Crystal record: Sc2TaVO8 (Amm2)

Sc2TaVO8 was derived from ScVO4 (Cmcm) by replacing 50% of the V by Nb in an ordered pattern, then replacing Nb by Ta.

How was it computed?
Structure relaxed by r2SCAN in the program VASP. Also run on that structure: the hybrid HSE06 (VASP). Relaxed separately: PBEsol (GPAW) and the machine-learned potential SevenNet-0.

Computing times, on virtual CPUs of a shared Intel Xeon server
Method | k-points | One run
r2SCAN (VASP) | 6×6×4 | not given
r2SCAN (GPAW) | 6×6×4 | 17 min on 8 CPUs
PBEsol (GPAW) | 6×6×4 | 4.4 min on 6 CPUs
MGGAC (VASP) | 6×6×4 | not given
mBJ (VASP) | 6×6×4 | not given
DD-RSH-CAM (VASP) | 3×3×2 | not given
HSE06 (VASP) | 3×3×2 | not given
HSE06+BSE (VASP) | 5×5×4 | not given
SevenNet-0 | n/a | under 1 s on 1 CPU
One run is the wall time to compute the 12-atom cell from scratch, at fixed geometry with those k-points, plus any analysis of its bands, orbitals and charges, which differs between methods. One run of DD-RSH-CAM (VASP) leaves out the run for its permittivity. The time of a method with +BSE in its name includes its semilocal bands and screening, but not the run whose gap it borrows.

Where are the atoms?
Orthorhombic, Amm2 (No. 38), with a = 6.534 Å, b = 5.850 Å, c = 8.584 Å
O 4c (0.224, 0, 0.763), 4c (0.294, 0, 0.245), 4d (0, 0.228, 0.019), 4e (1/2, 0.255, 0.475)
Sc 4c (0.255, 0, 0.998)
Ta 2a (0, 0, 0.639)
V 2b (1/2, 0, 0.360)

Sc has 6 O at 2.03 to 2.16 Å; Ta has 4 O at 1.81 to 1.89 Å; V has 4 O at 1.67 to 1.79 Å.

What is known of its stability?
At 0 K, SevenNet-0 finds no imaginary vibration in a supercell of 48 atoms.

What does the calculation predict?
Property | Method and value
Band gap (eV) | r2SCAN gives 3.63, HSE06 gives 4.84, PBEsol gives 3.21
Formation energy (eV/atom) | r2SCAN gives −3.233, PBEsol gives −2.969
Volume per atom (Å³) | r2SCAN gives 13.67, PBEsol gives 13.48, SevenNet-0 gives 14.17
Bulk modulus (GPa) | SevenNet-0 gives 73
Harmonic-mean electron mass (m_e) | r2SCAN gives 1.643

In r2SCAN the gap is nearly direct; the valence edge is mainly O p; the conduction edge is mainly V d. The hybrid DD-RSH-CAM in the program VASP disagrees on the band gap, giving 6.39 eV. Excitons were added by the Bethe-Salpeter equation (HSE06+BSE, in VASP), on PBEsol bands moved rigidly to the gap of HSE06. In tests, such excitons' binding energies lay up to 35% above those of published calculations. The ions are held still. In a polar crystal their screening weakens the real binding, at times severalfold if it is well under 1 eV. The equation's k-mesh and limited bands can put its refractive index 5% off, or 10% near the absorption edge. HSE06's gap is often 1 to 3 eV too narrow in a wide-gap crystal, and about 1 eV in a thin film, which puts the excitons too low by as much, and an index up to 15% too high. In HSE06+BSE, the lowest direct exciton's binding energy is 1.38 eV, the lowest bright exciton's energy is 3.69 eV and the mean refractive index at 589 nm is 2.12. The binding energy counts from the smallest direct gap, and that exciton is dark or weak.